Relaxed structures: Zn3STe2

Films of Zn3STe2 with (010) faces were cut to different thicknesses. Each has the bulk's composition, and bare surfaces. Indices refer to the conventional cell of the ordered crystal (Cm). On the cubic axes of the simpler crystal in which S and Te aren't told apart, (010) is of the type {110}. The in-plane lattice was held at the bulk's, and all atoms relaxed.

The (010) surface of Zn3STe2 (Cm), 6.3 Å film, relaxed in PBE (Quantum ESPRESSO):
12
Lattice="7.2674 -0.0002 0 -2.4068 6.8575 0 0 0 17.5649" pbc="T T F"
Te 1.597 3.161 6.348
S 4.116 6.527 6.729
Zn 1.311 0.657 7.056
Zn 3.865 4.259 7.056
Zn 5.575 0.341 8.782
Te 5.406 3.018 8.782
Zn 0.667 3.82 8.782
Te 0.586 6.471 8.782
Zn 1.311 0.657 10.509
Zn 3.865 4.259 10.509
S 4.116 6.527 10.836
Te 1.597 3.161 11.216

The (010) surface of Zn3STe2 (Cm), 12.6 Å film, relaxed in PBE (Quantum ESPRESSO):
24
Lattice="7.2674 -0.0002 0 -2.4068 6.8575 0 0 0 23.8655" pbc="T T F"
Te 1.59 3.177 6.191
S 4.054 6.559 6.833
Zn 1.241 0.742 7.09
Zn 3.769 4.285 7.148
Zn 0.546 3.915 8.513
Zn 5.481 0.4 8.837
Te 0.498 6.528 8.788
Te 5.336 3.082 8.872
Te 1.688 3.112 10.817
Zn 1.504 0.453 10.938
S 4.114 6.519 10.904
Zn 4.19 4.086 11.098
Zn 5.394 0.657 12.767
Zn 0.3 3.881 12.928
S 5.317 3.09 12.962
Te 0.485 6.541 13.048
Zn 4.278 3.829 15.029
Te 4.132 6.511 14.993
Te 1.702 3.099 15.078
Zn 1.75 0.487 15.353
Zn 4.973 0.856 16.718
Zn 0.037 4.171 16.775
S 5.258 3.131 17.033
Te 0.387 6.606 17.675

The (010) surface of Zn3STe2 (Cm), 18.9 Å film, relaxed in PBE (Quantum ESPRESSO):
36
Lattice="7.2674 -0.0002 0 -2.4068 6.8575 0 0 0 30.166" pbc="T T F"
Te 1.566 3.201 6.188
S 4.019 6.567 6.855
Zn 1.201 0.762 7.057
Zn 3.744 4.29 7.177
Zn 0.521 3.929 8.516
Te 0.476 6.544 8.726
Zn 5.458 0.411 8.867
Te 5.314 3.095 8.91
Te 1.668 3.127 10.816
Zn 1.473 0.47 10.851
S 4.092 6.533 10.936
Zn 4.17 4.097 11.142
Zn 5.384 0.67 12.827
Zn 0.284 3.898 12.937
Te 0.485 6.543 12.913
S 5.303 3.106 13.026
Zn 1.704 0.545 15.083
Te 1.67 3.146 15.083
Zn 4.259 3.85 15.083
Te 4.09 6.544 15.083
S 5.303 3.106 17.14
Zn 0.284 3.898 17.229
Zn 5.384 0.67 17.339
Te 0.485 6.543 17.253
Zn 4.17 4.097 19.024
S 4.092 6.533 19.23
Zn 1.473 0.47 19.315
Te 1.668 3.127 19.35
Zn 5.458 0.411 21.299
Te 5.314 3.095 21.256
Te 0.476 6.544 21.44
Zn 0.521 3.929 21.65
Zn 3.744 4.29 22.989
Zn 1.201 0.762 23.109
S 4.019 6.567 23.311
Te 1.566 3.201 23.978
